Computed properties of Cu2RhCo4Ni (P4/mmm)

This crystal was derived from Ir2RhCo4Ni (P4/mmm) by replacing Ir by Cu.

VASP relaxed the cell in PBEsol, with PBE PAW potentials (Co, Ni, Cu, Rh_pv), a 500 eV cutoff, Gaussian smearing of 0.1 eV. That geometry also served for the hybrid HSE06 (our DFT code).

Computing times, on virtual CPUs of a shared AMD EPYC server
Method | k-points | One run
PBEsol (VASP) | 10×10×5 | not given
r2SCAN+SOC (VASP) | 10×10×5 | not given
HLE17 (VASP) | 10×10×5 | not given
r2SCAN (our DFT code) | 10×10×5 | 80 s on 1 CPU
HSE06 (our DFT code) | 8×8×4 | 90 s on 8 CPUs
PBEsol+DMFT (w2dynamics) | 12×12×6 | not given
One run is the wall time to compute the 8-atom cell from scratch, at fixed geometry with those k-points, plus any analysis of its bands, orbitals and charges, which differs between methods. DMFT's k-points and times are for primitive cells, which can have fewer atoms, and one run covers its bands and all the iterations of its loop.

The anisotropy is the energy with the spins across an axis, as a mean over such directions, less that with them along it. Here that axis is the crystal's main axis of symmetry. It is the spin-orbit part alone, with no dipolar or shape energy, for a perfectly ordered crystal at 0 K, from the magnetic force theorem on a finer k-mesh than the one listed (in the first method, 18×18×9). In tests on 17 metals, PBEsol gave the measured sign for 16, but came within a factor of two for only 10. HSE06 tends to make a metal's bands too wide and its moments too large, so a GGA is often nearer to measurement. Bulk Cu2RhCo4Ni was computed with parallel spins. At its relaxed geometry under PBEsol, the lower of two antiparallel starts ends within 15 meV per magnetic atom, so the true order is left open.

The crystal is tetragonal (P4/mmm). Its primitive cell in extended XYZ format, in Å:
8
Lattice="3.5027 0 0 0 3.5027 0 0 0 7.2628" pbc="T T T"
Co 0 1.751 1.765
Co 0 1.751 5.498
Co 1.751 0 1.765
Co 1.751 0 5.498
Ni 0 0 0
Rh 1.751 1.751 3.631
Cu 0 0 3.631
Cu 1.751 1.751 0

At 0 K, PBEsol in our DFT code finds no imaginary vibration at the zone centre, though r2SCAN in our DFT code finds it unstable against strain. In PBEsol it is unstable against its elements.

Formation energy (eV/atom): PBEsol gives 0.133
Spin moment per atom (μB): PBEsol gives 1.02, HSE06 gives 1.20
Volume per atom (Å³): PBEsol gives 11.14
Magnetocrystalline anisotropy (positive for an easy axis), in meV/atom: PBEsol gives 0.049

It has no band gap in PBEsol, and the states at the Fermi level are mainly Co d. It has none in HSE06 either. In our DFT code, PBEsol gives a magnetocrystalline anisotropy (positive for an easy axis) of 0.027 meV/atom. r2SCAN in our DFT code disagrees on the magnetocrystalline anisotropy (positive for an easy axis), giving −0.053 meV/atom. Dynamical mean-field theory (PBEsol+DMFT in w2dynamics; U = 7.3 eV and J = 0.88 eV on Co d; U = 8.5 eV and J = 0.93 eV on Ni d; U = 4.5 eV and J = 0.67 eV on Rh d) describes the paramagnet at 600 K. Such results depend on U and J. The paramagnet is a metal whose quasiparticles are damped, so its mass enhancement is rough. It has a mass enhancement of 2.6 and unscreened d moments of up to 1.0 μB.